Ga5AlPN5 (Cm)

This crystal was built from Ga5AlN6 (Cm; itself made from GaN by substitution) by replacing 16.7% of the N by P in an ordered pattern.

The geometry is from PBEsol (VASP, 520 eV cutoff) under symmetry constraints. Values from the machine-learned potential SevenNet-l3i5 follow a separate relaxation.

Computing times, on virtual CPUs of a shared server
Method | k-points | One run
PBEsol (VASP) | 9×9×4 | 2.8 min on 4 CPUs
SevenNet-l3i5 | n/a | under 1 s on 1 CPU
One run is the wall time to compute the 12-atom cell from scratch, at fixed geometry with those k-points, plus any analysis of its bands, orbitals and charges, which differs between methods.

The density of states is a broadened average over interpolated bands, and can be 20% or more from the value at the Fermi level itself. The orbitals' densities at the program's own Fermi level add up to more than the PBEsol density of states. Two such values in three are over 10% too low, and some by half. The formation energy's elemental references include orthorhombic P.

Property | PBEsol | SevenNet-l3i5
Formation energy (eV/atom) | −0.578 | −0.456
Volume per atom (Å³) | 12.47 | 12.72
Bulk modulus (GPa) | n/a | 137
Density of states within 0.4 eV of E_F (states/eV per atom) | 0.02 | n/a

It has no band gap in PBEsol.

At 0 K, SevenNet-l3i5 finds no imaginary vibration in a supercell of 24 atoms. Its PBEsol energy of mixing from Ga5AlN6 and Ga5AlP6 in the Cm structure is +137 meV/atom.

Monoclinic, Cm (No. 8), with a = 12.137 Å, b = 3.272 Å, c = 7.817 Å, β = 105.4°
P 2a (0.8457, 0, 0.815)
N 2a (0.2321, 0, 0.115), 2a (0.5136, 0, 0.164), 2a (0.9041, 0, 0.413), 2a (0.1764, 0, 0.477), 2a (0.5760, 0, 0.761)
Al 2a (0.3875, 0, 0.274)
Ga 2a (0.7139, 0, 0.967), 2a (0.4676, 0, 0.905), 2a (0.1045, 0, 0.228), 2a (0.0572, 0, 0.610), 2a (0.7715, 0, 0.520)